Relaxed structures: Sr2Au3Ga6

One point defect at a time was put into Sr2Au3Ga6: Au vacancy; Ga interstitial; Au interstitial. The perfect cell has 33 atoms. Its lattice was held, and the atoms relaxed.

Sr2Au3Ga6 (P31m), relaxed in r2SCAN:
{"group": "P31m", "cell": {"a": 7.875, "c": 4.371}, "sites": [["Au", "3c", 0, 0.364, 0.5009], ["Ga", "3c", 0, 0.188, 0.0006], ["Ga", "3c", 0, 0.6928, 0.4986], ["Sr", "2b", "1/3", "2/3", 0.9999]]}

Sr2Au3Ga6 (P31m), relaxed in PBEsol:
{"group": "P31m", "cell": {"a": 7.824, "c": 4.344}, "sites": [["Au", "3c", 0, 0.3657, 0.5008], ["Ga", "3c", 0, 0.1891, 0.0005], ["Ga", "3c", 0, 0.6941, 0.4987], ["Sr", "2b", "1/3", "2/3", 0]]}

A neutral Au vacancy in Sr2Au3Ga6 (P31m), 33-atom cell, relaxed in r2SCAN:
32
Lattice="7.8751 0 4.3705 -3.9376 6.82 4.3705 -3.9376 -6.82 4.3705" pbc="T T T"
Au -1.484 -2.478 2.18
Au -1.484 2.478 2.18
Ga 1.532 0 4.016
Sr 3.913 -2.243 4.338
Ga -0.733 -1.261 4.35
Ga -0.733 1.261 4.35
Sr 3.913 2.243 4.338
Sr 0.005 -4.507 4.371
Sr 0.005 4.507 4.371
Au 2.765 0 6.415
Ga -2.719 -4.779 6.53
Au -1.464 -2.501 6.528
Ga 5.389 0 6.521
Au -1.464 2.501 6.528
Ga -2.719 4.779 6.53
Au 2.503 -4.334 6.569
Ga 1.168 -2.101 6.612
Ga 1.168 2.101 6.612
Au 2.503 4.334 6.569
Au -5.111 0 6.712
Ga -2.46 0 6.66
Ga -0.706 -1.298 8.709
Ga 1.52 0 8.734
Ga -0.706 1.298 8.709
Ga 3.282 -5.549 8.777
Sr 3.919 -2.251 8.757
Sr 3.919 2.251 8.757
Ga 3.282 5.549 8.777
Ga -6.238 0 9.169
Ga 1.177 -2.102 10.892
Ga -2.266 0 10.887
Ga 1.177 2.102 10.892

A neutral Au vacancy in Sr2Au3Ga6 (P31m), 33-atom cell, relaxed in PBEsol:
32
Lattice="7.8242 0 4.344 -3.9121 6.7759 4.344 -3.9121 -6.7759 4.344" pbc="T T T"
Au -1.469 -2.466 2.167
Au -1.469 2.466 2.167
Ga 1.561 0 3.981
Sr 0.003 -4.475 4.344
Ga -0.715 -1.259 4.328
Ga -0.715 1.259 4.328
Sr 0.003 4.475 4.344
Au 2.76 0 6.375
Ga -2.7 -4.747 6.497
Au 2.47 -4.3 6.527
Au -1.462 -2.484 6.491
Ga 1.156 -2.075 6.549
Ga 5.363 0 6.477
Ga 1.156 2.075 6.549
Au -1.462 2.484 6.491
Au 2.47 4.3 6.527
Ga -2.7 4.747 6.497
Ga -2.447 0 6.612
Au -5.068 0 6.672
Ga 3.262 -5.506 8.71
Sr -0.015 -4.531 8.664
Sr 3.891 -2.235 8.7
Ga -0.715 -1.294 8.665
Ga 1.516 0 8.686
Ga -0.715 1.294 8.665
Sr 3.891 2.235 8.7
Sr -0.015 4.531 8.664
Ga 3.262 5.506 8.71
Ga -6.178 0 9.112
Ga 1.167 -2.082 10.842
Ga -2.309 0 10.833
Ga 1.167 2.082 10.842

A neutral Ga interstitial in Sr2Au3Ga6 (P31m), 33-atom cell, relaxed in r2SCAN:
34
Lattice="7.8751 0 4.3705 -3.9376 6.82 4.3705 -3.9376 -6.82 4.3705" pbc="T T T"
Au 2.809 0.054 2.142
Au -1.358 2.459 2.142
Au -1.327 -2.299 2.171
Sr -0.159 -4.444 4.312
Sr -3.769 -2.359 4.312
Sr 3.977 -2.177 4.331
Sr -3.874 2.355 4.331
Ga -0.673 -1.166 4.404
Ga 1.546 0.098 4.382
Ga -0.688 1.388 4.382
Ga 1.306 2.261 6.172
Ga 1.273 -2.133 6.348
Ga -2.484 0.036 6.348
Au 2.556 -4.349 6.412
Au -5.044 0.039 6.412
Au -1.428 -2.474 6.485
Au 2.558 4.431 6.519
Ga -2.715 -4.702 6.59
Au 2.898 0.047 6.574
Ga 5.47 0.064 6.56
Au -1.408 2.534 6.574
Ga -2.68 4.769 6.56
Ga 3.23 -5.493 8.629
Ga -6.372 0.051 8.629
Ga 0.923 1.599 8.562
Sr 0.119 -4.511 8.67
Sr -3.966 -2.152 8.67
Ga -0.823 -1.425 8.659
Ga 1.54 -0.779 8.652
Ga -1.445 0.944 8.652
Ga 3.236 5.604 8.676
Ga 1.278 -2.147 10.934
Ga -2.499 0.033 10.934
Ga 1.313 2.275 10.951

A neutral Ga interstitial in Sr2Au3Ga6 (P31m), 33-atom cell, relaxed in PBEsol:
34
Lattice="7.8242 0 4.344 -3.9121 6.7759 4.344 -3.9121 -6.7759 4.344" pbc="T T T"
Au 2.839 0.029 2.099
Au -1.394 2.473 2.099
Au -1.333 -2.309 2.171
Sr -0.048 -4.474 4.299
Sr -3.851 -2.279 4.299
Ga 1.489 -0.072 4.271
Ga -0.807 1.254 4.271
Sr 3.886 -2.063 4.433
Ga -0.728 -1.262 4.388
Sr -3.729 2.334 4.433
Ga 1.245 2.156 5.595
Au 2.538 -4.285 6.446
Ga 1.225 -2.074 6.434
Ga -2.409 0.024 6.434
Au -4.98 0.055 6.446
Au -1.413 -2.448 6.519
Ga -2.696 -4.67 6.555
Au 2.771 0.124 6.567
Ga 5.362 0.055 6.556
Au -1.278 2.462 6.567
Au 2.417 4.187 6.594
Ga -2.634 4.671 6.556
Ga 1.179 2.043 8.071
Ga 3.202 -5.483 8.607
Sr 0.13 -4.552 8.577
Sr -4.007 -2.164 8.577
Ga -6.349 0.031 8.607
Ga 3.188 5.521 8.625
Ga 1.411 -0.414 8.71
Ga -1.064 1.015 8.71
Ga -0.851 -1.474 8.775
Ga 1.288 2.231 10.74
Ga 1.191 -2.111 10.844
Ga -2.424 -0.024 10.844

A neutral Au interstitial in Sr2Au3Ga6 (P31m), 33-atom cell, relaxed in r2SCAN:
34
Lattice="7.8751 0 4.3705 -3.9376 6.82 4.3705 -3.9376 -6.82 4.3705" pbc="T T T"
Au -1.422 -2.463 2.293
Au 2.879 0.025 2.312
Au -1.418 2.505 2.312
Au 1.111 1.924 4.158
Ga -0.84 -1.454 4.548
Ga 1.482 -0.537 4.476
Ga -1.206 1.016 4.476
Ga -2.694 -4.666 6.054
Au 2.553 -4.342 6.6
Au -5.037 0.04 6.6
Au 2.882 0.024 6.594
Ga 5.454 0.013 6.562
Au -1.42 2.508 6.594
Ga -2.716 4.73 6.562
Au -1.471 -2.549 6.727
Ga 1.214 -2.138 6.659
Ga -2.458 -0.018 6.659
Ga 1.282 2.22 6.74
Au 2.586 4.48 6.667
Ga 3.212 -5.487 8.807
Sr 3.868 -2.188 8.77
Ga -0.711 -1.231 8.794
Ga -6.358 0.038 8.807
Ga 1.494 0.055 8.756
Ga -0.699 1.321 8.756
Sr -3.828 2.256 8.77
Sr 3.852 2.347 8.829
Sr 0.107 4.509 8.829
Sr 0.163 -4.485 8.889
Sr -3.965 -2.102 8.889
Ga 3.237 5.607 8.901
Ga 1.225 2.122 11.043
Ga 1.249 -2.061 11.064
Ga -2.41 0.051 11.064

A neutral Au interstitial in Sr2Au3Ga6 (P31m), 33-atom cell, relaxed in PBEsol:
34
Lattice="7.8242 0 4.344 -3.9121 6.7759 4.344 -3.9121 -6.7759 4.344" pbc="T T T"
Au -1.415 -2.451 2.302
Au 2.833 0.049 2.304
Au -1.374 2.478 2.304
Au 1.172 2.03 4.041
Sr 3.992 -2.279 4.431
Sr -3.97 2.317 4.431
Ga 1.44 -0.449 4.46
Ga -1.109 1.023 4.46
Sr 4.106 2.319 4.527
Sr -0.045 4.716 4.527
Ga -0.85 -1.472 4.576
Ga -2.684 -4.649 5.894
Au 2.522 -4.295 6.549
Au -4.98 0.037 6.549
Ga 5.43 0.006 6.55
Ga -2.71 4.706 6.55
Ga 1.18 -2.111 6.618
Ga -2.418 -0.033 6.618
Au 2.866 0.029 6.555
Au -1.408 2.497 6.555
Au 2.56 4.434 6.633
Au -1.494 -2.588 6.74
Ga 1.268 2.197 6.668
Ga 3.158 -5.481 8.724
Sr 3.825 -2.178 8.707
Ga -6.326 -0.006 8.724
Ga 1.489 0.053 8.708
Ga -0.699 1.316 8.708
Sr -3.799 2.224 8.707
Ga -0.713 -1.235 8.758
Ga 3.197 5.537 8.85
Ga 1.249 -2.063 11.004
Ga -2.411 0.05 11.004
Ga 1.215 2.105 10.979
